Relaxed structures: BaSrTi2O6

Biaxial strain was applied to BaSrTi2O6 in the (110) plane. Positive strain is tensile. The atoms and the rest of the lattice relaxed, so that the only stress is the imposed one.

BaSrTi2O6 (P4/mmm), -0.5% biaxial strain in the (110) plane, relaxed in r2SCAN (VASP):
{"group": "Cmmm", "cell": {"a": 5.567, "b": 5.611, "c": 7.87}, "sites": [["Ba", "2b", 0, 0.5, 0], ["O", "2a", 0, 0, 0], ["O", "2d", 0, 0, 0.5], ["O", "8m", 0.25, 0.25, 0.2579], ["Sr", "2c", 0, 0.5, 0.5], ["Ti", "4k", 0, 0, 0.2546]]}

BaSrTi2O6 (P4/mmm), -0.5% biaxial strain in the (110) plane, relaxed in PBEsol (GPAW):
{"group": "Cmmm", "cell": {"a": 5.546, "b": 5.591, "c": 7.838}, "sites": [["Ba", "2b", 0, 0.5, 0], ["O", "2a", 0, 0, 0], ["O", "2d", 0, 0, 0.5], ["O", "8m", 0.25, 0.25, 0.2581], ["Sr", "2c", 0, 0.5, 0.5], ["Ti", "4k", 0, 0, 0.2546]]}

BaSrTi2O6 (P4/mmm), -1% biaxial strain in the (110) plane, relaxed in r2SCAN (VASP):
{"group": "Cmmm", "cell": {"a": 5.539, "b": 5.628, "c": 7.83}, "sites": [["Ba", "2b", 0, 0.5, 0], ["O", "2a", 0, 0, 0], ["O", "2d", 0, 0, 0.5], ["O", "8m", 0.25, 0.25, 0.2579], ["Sr", "2c", 0, 0.5, 0.5], ["Ti", "4k", 0, 0, 0.2545]]}

BaSrTi2O6 (P4/mmm), -1% biaxial strain in the (110) plane, relaxed in PBEsol (GPAW):
{"group": "Cmmm", "cell": {"a": 5.518, "b": 5.609, "c": 7.799}, "sites": [["Ba", "2b", 0, 0.5, 0], ["O", "2a", 0, 0, 0], ["O", "2d", 0, 0, 0.5], ["O", "8m", 0.25, 0.25, 0.2581], ["Sr", "2c", 0, 0.5, 0.5], ["Ti", "4k", 0, 0, 0.2544]]}

BaSrTi2O6 (P4/mmm), -1.5% biaxial strain in the (110) plane, relaxed in r2SCAN (VASP):
{"group": "Cmmm", "cell": {"a": 5.511, "b": 5.645, "c": 7.791}, "sites": [["Ba", "2b", 0, 0.5, 0], ["O", "2a", 0, 0, 0], ["O", "2d", 0, 0, 0.5], ["O", "8m", 0.25, 0.25, 0.258], ["Sr", "2c", 0, 0.5, 0.5], ["Ti", "4k", 0, 0, 0.2544]]}

BaSrTi2O6 (P4/mmm), -1.5% biaxial strain in the (110) plane, relaxed in PBEsol (GPAW):
{"group": "Cmmm", "cell": {"a": 5.491, "b": 5.626, "c": 7.76}, "sites": [["Ba", "2b", 0, 0.5, 0], ["O", "2a", 0, 0, 0], ["O", "2d", 0, 0, 0.5], ["O", "8m", 0.25, 0.25, 0.2581], ["Sr", "2c", 0, 0.5, 0.5], ["Ti", "4k", 0, 0, 0.2543]]}

BaSrTi2O6 (P4/mmm), -1.5% biaxial strain in the (110) plane, other dimensions held, relaxed in r2SCAN (VASP):
{"group": "Cmmm", "cell": {"a": 5.511, "b": 5.595, "c": 7.791}, "sites": [["Ba", "2b", 0, 0.5, 0], ["O", "2a", 0, 0, 0], ["O", "2d", 0, 0, 0.5], ["O", "8m", 0.25, 0.25, 0.258], ["Sr", "2c", 0, 0.5, 0.5], ["Ti", "4k", 0, 0, 0.2544]]}

BaSrTi2O6 (P4/mmm), -1.5% biaxial strain in the (110) plane, other dimensions held, relaxed in PBEsol (GPAW):
{"group": "Cmmm", "cell": {"a": 5.491, "b": 5.574, "c": 7.76}, "sites": [["Ba", "2b", 0, 0.5, 0], ["O", "2a", 0, 0, 0], ["O", "2d", 0, 0, 0.5], ["O", "8m", 0.25, 0.25, 0.2582], ["Sr", "2c", 0, 0.5, 0.5], ["Ti", "4k", 0, 0, 0.2543]]}
